Relaxed structures: HgO

In HgO, one Hg atom in 16 was replaced by Cd or Bi. All runs used one cell of 32 atoms, in which the atoms and the lattice relaxed.

HgO (Pnma), relaxed in r2SCAN+rVV10+SOC:
{"group": "Pnma", "cell": {"a": 6.624, "b": 5.502, "c": 3.532}, "sites": [["Hg", "4c", 0.1133, 0.75, 0.75], ["O", "4c", 0.1372, 0.25, 0.5812]]}

Cd substituting for Hg in HgO (Pnma), 1 in 16, relaxed in r2SCAN+D3(BJ):
32
Lattice="-6.659 5.4774 -0.2299 6.659 5.4774 0.2299 -0.1026 -5.4774 -7.0315" pbc="T T T"
O -4.393 -1.369 -6.884
O 2.356 -1.369 -6.728
Hg -4.182 1.483 -6.253
Hg -0.859 -3.998 -6.129
Hg -0.859 1.26 -6.129
Hg 2.477 1.255 -6.023
O -1.054 -1.369 -5.67
O -0.963 4.108 -5.657
O -5.87 1.691 -5.134
O 0.789 1.048 -4.904
Hg -2.638 4.108 -4.496
Cd 0.648 -1.369 -4.398
Hg 0.649 4.108 -4.432
Hg 3.945 4.108 -4.308
O -2.421 1.38 -3.846
O 4.238 1.359 -3.616
O -4.313 4.108 -3.372
O 2.246 4.108 -3.191
Hg -4.127 1.405 -2.742
Hg -0.795 1.398 -2.614
Hg -0.795 6.818 -2.614
Hg 2.532 1.333 -2.512
O -0.878 4.108 -2.071
O 5.859 4.108 -1.991
O 0.845 1.379 -1.386
O 0.845 6.838 -1.386
Hg -5.866 4.108 -1.146
Hg -2.571 4.108 -0.946
Hg 0.79 4.108 -0.884
Hg 4.163 4.108 -0.837
O -2.38 6.886 -0.333
O 4.279 6.807 -0.104

Cd substituting for Hg in HgO (Pnma), 1 in 16, relaxed in rVV10:
32
Lattice="-6.7842 5.5338 -0.2277 6.7842 5.5338 0.2277 -0.0969 -5.5338 -7.1843" pbc="T T T"
O -4.474 -1.383 -7.025
O 2.366 -1.383 -6.838
Hg -4.258 1.467 -6.393
Hg -0.87 -4.06 -6.263
Hg -0.87 1.293 -6.263
Hg 2.526 1.3 -6.165
O -1.038 -1.383 -5.796
O -0.945 4.15 -5.767
O -5.973 1.671 -5.229
O 0.811 1.096 -5.002
Hg -2.66 4.15 -4.581
Cd 0.717 -1.383 -4.542
Hg 0.702 4.15 -4.513
Hg 4.066 4.15 -4.387
O -2.47 1.39 -3.946
O 4.314 1.377 -3.719
O -4.385 4.15 -3.446
O 2.33 4.15 -3.238
Hg -4.21 1.418 -2.808
Hg -0.815 1.401 -2.677
Hg -0.815 6.9 -2.677
Hg 2.574 1.349 -2.58
O -0.909 4.15 -2.14
O 5.931 4.15 -2.018
O 0.858 1.39 -1.413
O 0.858 6.911 -1.413
Hg -5.995 4.15 -1.159
Hg -2.626 4.15 -0.969
Hg 0.786 4.15 -0.908
Hg 4.211 4.15 -0.819
O -2.428 6.952 -0.355
O 4.356 6.882 -0.127

Cd substituting for Hg in HgO (Pnma), 1 in 16, relaxed in r2SCAN+rVV10+SOC:
32
Lattice="-6.6463 5.4504 -0.2358 6.6463 5.4504 0.2358 -0.109 -5.4504 -7.0187" pbc="T T T"
O -4.391 -1.363 -6.876
O 2.359 -1.363 -6.728
Hg -4.174 1.48 -6.238
Hg -0.858 -3.976 -6.123
Hg -0.858 1.251 -6.123
Hg 2.473 1.245 -6.002
O -1.077 -1.363 -5.653
O -0.982 4.088 -5.658
O -5.864 1.687 -5.133
O 0.782 1.038 -4.898
Hg -2.653 4.088 -4.504
Cd 0.617 -1.363 -4.367
Hg 0.62 4.088 -4.428
Hg 3.908 4.088 -4.301
O -2.41 1.375 -3.834
O 4.237 1.35 -3.598
O -4.313 4.088 -3.371
O 2.211 4.088 -3.191
Hg -4.11 1.399 -2.733
Hg -0.785 1.399 -2.612
Hg -0.785 6.776 -2.612
Hg 2.536 1.326 -2.497
O -0.871 4.088 -2.056
O 5.862 4.088 -1.987
O 0.848 1.374 -1.385
O 0.848 6.802 -1.385
Hg -5.852 4.088 -1.146
Hg -2.566 4.088 -0.947
Hg 0.793 4.088 -0.873
Hg 4.162 4.088 -0.851
O -2.372 6.854 -0.33
O 4.275 6.772 -0.094

Bi substituting for Hg in HgO (Pnma), 1 in 16, relaxed in r2SCAN+D3(BJ):
32
Lattice="-6.7713 5.4375 -0.2687 6.7713 5.4375 0.2687 -0.1441 -5.4375 -7.0494" pbc="T T T"
O -4.501 -1.359 -6.955
O 1.951 -1.359 -6.378
Hg -4.353 1.431 -6.318
Hg -0.984 1.321 -6.155
Hg 2.418 1.288 -6.05
Hg 5.787 1.398 -5.886
O -1.216 -1.359 -5.784
O -0.861 4.078 -5.706
O -6.077 1.672 -5.214
O 0.695 1.047 -4.945
Bi 0.689 -1.359 -4.481
Hg -2.532 4.078 -4.535
Hg 0.707 4.078 -4.417
Hg 3.945 4.078 -4.309
O -2.425 1.346 -3.829
O 4.346 1.373 -3.56
O -4.222 4.078 -3.453
O 2.276 4.078 -3.137
Hg -4.151 1.341 -2.739
Hg -0.788 1.379 -2.584
Hg -0.788 6.778 -2.584
Hg 2.621 1.378 -2.47
O -0.918 4.078 -2.146
O 6.139 4.078 -2.119
O 0.895 1.414 -1.38
O 0.895 6.743 -1.38
Hg -5.931 4.078 -1.226
Hg -2.626 4.078 -1.013
Hg 0.7 4.078 -0.854
Hg 4.183 4.078 -0.774
O -2.475 6.916 -0.339
O 4.297 6.678 -0.07

Bi substituting for Hg in HgO (Pnma), 1 in 16, relaxed in r2SCAN+rVV10+SOC:
32
Lattice="-6.7565 5.3973 -0.2612 6.7565 5.3973 0.2612 -0.1362 -5.3973 -7.045" pbc="T T T"
O -4.484 -1.349 -6.971
O 1.922 -1.349 -6.345
Hg -4.328 1.397 -6.304
Hg -0.964 -4.02 -6.166
Hg -0.964 1.321 -6.166
Hg 2.429 1.302 -6.043
O -1.211 -1.349 -5.832
O -0.822 4.048 -5.681
O -6.05 1.638 -5.212
O 0.707 1.06 -4.951
Bi 0.688 -1.349 -4.473
Hg -2.509 4.048 -4.547
Hg 0.735 4.048 -4.388
Hg 3.961 4.048 -4.337
O -2.399 1.334 -3.831
O 4.357 1.364 -3.57
O -4.199 4.048 -3.48
O 2.318 4.048 -3.132
Hg -4.117 1.334 -2.735
Hg -0.765 1.361 -2.594
Hg -0.765 6.735 -2.594
Hg 2.639 1.365 -2.474
O -0.92 4.048 -2.156
O 5.99 4.048 -1.978
O 0.913 1.406 -1.393
O 0.913 6.69 -1.393
Hg -5.968 4.048 -1.177
Hg -2.633 4.048 -1.042
Hg 0.68 4.048 -0.847
Hg 4.089 4.048 -0.757
O -2.468 6.876 -0.337
O 4.289 6.617 -0.076
